Relaxed structures: ScAg2

In ScAg2, every Ag atom was replaced by Li, Cu or Au. Each began in the structure of ScAg2, and the atoms and the lattice relaxed within its symmetry.

ScAg2 (I4/mmm), relaxed in PW91 (SIESTA):
{"group": "I4/mmm", "cell": {"a": 3.542, "c": 8.971}, "sites": [["Ag", "4e", 0, 0, 0.3339], ["Sc", "2a", 0, 0, 0]]}

ScLi2 (I4/mmm), relaxed in PBEsol (VASP):
{"group": "I4/mmm", "cell": {"a": 3.408, "c": 10.266}, "sites": [["Li", "4e", 0, 0, 0.3159], ["Sc", "2a", 0, 0, 0]]}

ScLi2 (I4/mmm), relaxed in PW91 (SIESTA):
{"group": "I4/mmm", "cell": {"a": 3.434, "c": 10.298}, "sites": [["Li", "4e", 0, 0, 0.3166], ["Sc", "2a", 0, 0, 0]]}

ScCu2 (I4/mmm), relaxed in PW91 (SIESTA):
{"group": "I4/mmm", "cell": {"a": 3.275, "c": 8.312}, "sites": [["Cu", "4e", 0, 0, 0.3272], ["Sc", "2a", 0, 0, 0]]}

ScAu2 (I4/mmm), relaxed in PW91 (SIESTA):
{"group": "I4/mmm", "cell": {"a": 3.528, "c": 8.89}, "sites": [["Au", "4e", 0, 0, 0.3372], ["Sc", "2a", 0, 0, 0]]}

ScLi2 (I4/mmm), held on the lattice of ScAg2, relaxed in PBEsol (VASP):
{"group": "I4/mmm", "cell": {"a": 3.502, "c": 8.805}, "sites": [["Li", "4e", 0, 0, 0.3224], ["Sc", "2a", 0, 0, 0]]}

ScLi2 (I4/mmm), held on the lattice of ScAg2, relaxed in PW91 (SIESTA):
{"group": "I4/mmm", "cell": {"a": 3.542, "c": 8.971}, "sites": [["Li", "4e", 0, 0, 0.3237], ["Sc", "2a", 0, 0, 0]]}
